Crystal record: Pt3PdNi4 (P4mm)

The starting structure is a calculated one, made by putting other elements into a structure from the Materials Project or the Crystallography Open Database and relaxing it with the learned potential PET-OMat.

Method
The geometry is from PBEsol (VASP, 450 eV cutoff) under symmetry constraints. Single-point runs followed with the hybrid HSE06 (our DFT code).

Computing times, on virtual CPUs of a shared AMD EPYC server
Method | k-points | One run
PBEsol (VASP) | 15×15×3 | not given
HLE17 (VASP) | 15×15×3 | not given
r2SCAN (our DFT code) | 15×15×3 | 2.5 min on 1 CPU
HSE06 (our DFT code) | 12×12×3 | 2 min on 16 CPUs
PBEsol+DMFT (w2dynamics) | 14×14×2 | not given
One run is the wall time to compute the 8-atom cell from scratch, at fixed geometry with those k-points, plus any analysis of its bands, orbitals and charges, which differs between methods. DMFT's k-points and times are for primitive cells, which can have fewer atoms, and one run covers its bands and all the iterations of its loop.

The anisotropy is the energy with the spins across an axis, as a mean over such directions, less that with them along it. Here that axis is the crystal's main axis of symmetry. It is the spin-orbit part alone, with no dipolar or shape energy, for a perfectly ordered crystal at 0 K, from the magnetic force theorem on a finer k-mesh than the one listed (in the first method, 24×24×5). In tests on 17 metals, PBEsol gave the measured sign for 16, but came within a factor of two for only 10. HSE06 tends to make a metal's bands too wide and its moments too large, so a GGA is often nearer to measurement. Bulk Pt3PdNi4 was computed with parallel spins. At its relaxed geometry under PBEsol, one antiparallel start ends within 15 meV per magnetic atom, so the true order is left open.

Structure
The crystal is tetragonal (P4mm). Its primitive cell in extended XYZ format, in Å:
8
Lattice="2.6795 0 0 0 2.6795 0 0 0 14.2169" pbc="T T T"
Ni 0 0 0.001
Ni 0 0 3.57
Ni 0 0 7.14
Ni 1.34 1.34 8.637
Pd 0 0 10.402
Pt 1.34 1.34 1.782
Pt 1.34 1.34 5.361
Pt 1.34 1.34 12.45

Stability
At 0 K, PBEsol in our DFT code finds no imaginary vibration at the zone centre.

Properties
Formation energy (eV/atom): PBEsol gives −0.048
Spin moment per atom (μB): PBEsol gives 0.49, HSE06 gives 0.65
Volume per atom (Å³): PBEsol gives 12.76
Magnetocrystalline anisotropy (positive for an easy axis), in meV/atom: PBEsol gives 0.431

It has no band gap in PBEsol, and the states at the Fermi level are mainly Ni d and Pt d. It has none in HSE06 either. r2SCAN in our DFT code disagrees on the magnetocrystalline anisotropy (positive for an easy axis), giving 0.143 meV/atom. Dynamical mean-field theory (PBEsol+DMFT in w2dynamics; U = 8.5 eV and J = 0.93 eV on Ni d; U = 5.1 eV and J = 0.7 eV on Pd d) describes the paramagnet at 600 K. Such results depend on U and J. The paramagnet is a Fermi liquid. It has a mass enhancement of 1.8 and no large unscreened d moment.